Relaxed structures: Ir5Co

In Ir5Co, every Ir atom was replaced by Ru, Rh or Au. Each began in the structure of Ir5Co, and the atoms and the lattice relaxed within its symmetry.

Ir5Co (Cmmm), relaxed in PBEsol (VASP):
{"group": "Cmmm", "cell": {"a": 3.784, "b": 11.338, "c": 3.771}, "sites": [["Co", "2a", 0, 0, 0], ["Ir", "2c", 0, 0.5, 0.5], ["Ir", "4i", 0, 0.3328, 0], ["Ir", "4j", 0, 0.1633, 0.5]]}

Ru5Co (Cmmm), relaxed in PBEsol (VASP):
{"group": "Cmmm", "cell": {"a": 3.723, "b": 11.121, "c": 3.72}, "sites": [["Co", "2a", 0, 0, 0], ["Ru", "2c", 0, 0.5, 0.5], ["Ru", "4i", 0, 0.3342, 0], ["Ru", "4j", 0, 0.1643, 0.5]]}

Au5Co (Cmmm), held on the lattice of Ir5Co, spin-polarized, relaxed in PBEsol (VASP):
{"group": "Cmmm", "cell": {"a": 3.784, "b": 11.338, "c": 3.771}, "sites": [["Au", "2c", 0, 0.5, 0.5], ["Au", "4i", 0, 0.3376, 0], ["Au", "4j", 0, 0.1619, 0.5], ["Co", "2a", 0, 0, 0]]}
